Relaxed structures: Na2ZnSnSSe3

In Na2ZnSnSSe3, a fraction x of the Sn atoms was replaced by Ti. Every composition used one cell of 16 atoms with 2 of these sites, and the atoms and the lattice relaxed.

Na2ZnSnSSe3 (Cm), relaxed in HSE06 (VASP):
{"group": "Cm", "cell": {"a": 7.643, "b": 8.014, "c": 6.96, "beta": 106.68}, "sites": [["Na", "4b", 0.0806, 0.2417, 0.9649], ["S", "2a", 0.2902, 0.5, 0.7476], ["Se", "2a", 0.2882, 0, 0.7641], ["Se", "4b", 0.4176, 0.2411, 0.2983], ["Sn", "2a", 0.4695, 0.5, 0.5102], ["Zn", "2a", 0.487, 0, 0.5296]]}

Na2ZnSnSSe3 (Cm), relaxed in r2SCAN (VASP):
{"group": "Cm", "cell": {"a": 7.622, "b": 7.982, "c": 6.907, "beta": 106.56}, "sites": [["Na", "4b", 0.0813, 0.2424, 0.9629], ["S", "2a", 0.2883, 0.5, 0.7508], ["Se", "2a", 0.2893, 0, 0.7669], ["Se", "4b", 0.4177, 0.2388, 0.2969], ["Sn", "2a", 0.469, 0.5, 0.5098], ["Zn", "2a", 0.4866, 0, 0.5312]]}

Na4Zn2TiSnS2Se6 (Cm), relaxed in PBEsol (GPAW):
{"group": "Cm", "cell": {"a": 13.578, "b": 7.927, "c": 7.519, "beta": 106.16}, "sites": [["Na", "4b", 0.0194, 0.2459, 0.5932], ["Na", "4b", 0.0206, 0.2438, 0.1144], ["S", "2a", 0.1214, 0.5, 0.4087], ["S", "2a", 0.1292, 0, 0.9152], ["Se", "2a", 0.111, 0.5, 0.8982], ["Se", "2a", 0.1262, 0, 0.4066], ["Se", "4b", 0.3399, 0.248, 0.2632], ["Se", "4b", 0.3578, 0.2429, 0.7729], ["Sn", "2a", 0.2447, 0.5, 0.7155], ["Ti", "2a", 0.2388, 0, 0.2065], ["Zn", "2a", 0.2312, 0.5, 0.2159], ["Zn", "2a", 0.2441, 0, 0.7304]]}

Na4Zn2TiSnS2Se6 (Cm), relaxed in r2SCAN (VASP):
{"group": "Cm", "cell": {"a": 13.644, "b": 7.964, "c": 7.569, "beta": 105.97}, "sites": [["Na", "4b", 0.4797, 0.2564, 0.8883], ["Na", "4b", 0.4823, 0.2531, 0.4077], ["S", "2a", 0.3692, 0.5, 0.0809], ["S", "2a", 0.3777, 0, 0.591], ["Se", "2a", 0.3749, 0.5, 0.5931], ["Se", "2a", 0.3873, 0, 0.1004], ["Se", "4b", 0.1435, 0.2552, 0.2276], ["Se", "4b", 0.159, 0.253, 0.7365], ["Sn", "2a", 0.2562, 0, 0.2861], ["Ti", "2a", 0.2608, 0.5, 0.7906], ["Zn", "2a", 0.256, 0.5, 0.2705], ["Zn", "2a", 0.2669, 0, 0.7832]]}

Na2ZnTiSSe3 (Cm), relaxed in HSE06 (VASP):
{"group": "Cm", "cell": {"a": 7.528, "b": 7.983, "c": 6.791, "beta": 106.38}, "sites": [["Na", "4b", 0.0837, 0.2512, 0.9626], ["S", "2a", 0.2903, 0.5, 0.7401], ["Se", "2a", 0.2786, 0, 0.7556], ["Se", "4b", 0.4217, 0.2598, 0.3101], ["Ti", "2a", 0.4702, 0.5, 0.5226], ["Zn", "2a", 0.4811, 0, 0.5142]]}

Na2ZnTiSSe3 (Cm), relaxed in PBEsol (GPAW):
{"group": "Cm", "cell": {"a": 7.453, "b": 7.936, "c": 6.705, "beta": 106.19}, "sites": [["Na", "4b", 0.0849, 0.2542, 0.9586], ["S", "2a", 0.287, 0.5, 0.7467], ["Se", "2a", 0.279, 0, 0.7561], ["Se", "4b", 0.4229, 0.2572, 0.3096], ["Ti", "2a", 0.4676, 0.5, 0.5226], ["Zn", "2a", 0.4821, 0, 0.516]]}

Na2ZnTiSSe3 (Cm), relaxed in r2SCAN (VASP):
{"group": "Cm", "cell": {"a": 7.511, "b": 7.966, "c": 6.744, "beta": 106.19}, "sites": [["Na", "4b", 0.0843, 0.2535, 0.9605], ["S", "2a", 0.2876, 0.5, 0.744], ["Se", "2a", 0.2794, 0, 0.7571], ["Se", "4b", 0.4221, 0.2576, 0.309], ["Ti", "2a", 0.4695, 0.5, 0.5226], ["Zn", "2a", 0.482, 0, 0.5154]]}
